InBGaAl2P5 (R3m)

This crystal was derived from In2GaAl2P5 (R3m; itself made from AlP by substitution) by replacing 50% of the In by B in an ordered pattern.

How was it computed?
The geometry is from PBEsol (420 eV cutoff) under symmetry constraints. Single-point runs followed with the hybrid HSE06. Values from the machine-learned potential PET-MAD-S 1.6 follow a separate relaxation.

Computing times, on virtual CPUs of a shared Intel Xeon (Granite Rapids) server
Method | k-points | One run
PBEsol | 7×7×7 | 99 s on 1 CPU
r2SCAN+rVV10 | 7×7×7 | 76 s on 1 CPU
HSE06 | 4×4×4 | 6.2 min on 1 CPU
PET-MAD-S 1.6 | n/a | under 1 s on 1 CPU
One run is the wall time to compute the 10-atom cell from scratch, at fixed geometry with those k-points, plus any analysis of its bands, orbitals and charges, which differs between methods.

The formation energy's elemental references include orthorhombic P.

Where are the atoms?
The crystal is trigonal (R3m). Its primitive cell in extended XYZ format, in Å:
10
Lattice="1.8933 1.0931 15.7253 -1.8933 1.0931 15.7253 0 -2.1862 15.7253" pbc="T T T"
Al 0 0 47.003
Al 0 0 28.083
P 0 0 30.438
P 0 0 11.505
P 0 0 40.399
P 0 0 21.504
P 0 0 2.162
Ga 0 0 38.049
B 0 0 9.542
In 0 0 18.988

Al has 4 P at 2.33 to 2.36 Å; In has 4 P at 2.45 to 2.52 Å; Ga has 4 P at 2.33 to 2.35 Å.

What does the calculation predict?
Band gap (eV): PBEsol gives 0.16, HSE06 gives 0.91
Formation energy (eV/atom): PBEsol gives −0.235, PET-MAD-S 1.6 gives −0.364
Volume per atom (Å³): PBEsol gives 19.53, PET-MAD-S 1.6 gives 19.65
Bulk modulus (GPa): PET-MAD-S 1.6 gives 85

The PBEsol gap is so narrow that the bands may be crossed or inverted.

What is known of its stability?
At 0 K, PET-MAD-S 1.6 finds no imaginary vibration at the zone centre. Its PBEsol energy of mixing from In2GaAl2P5 and B2GaAl2P5 in the R3m structure is +62 meV/atom.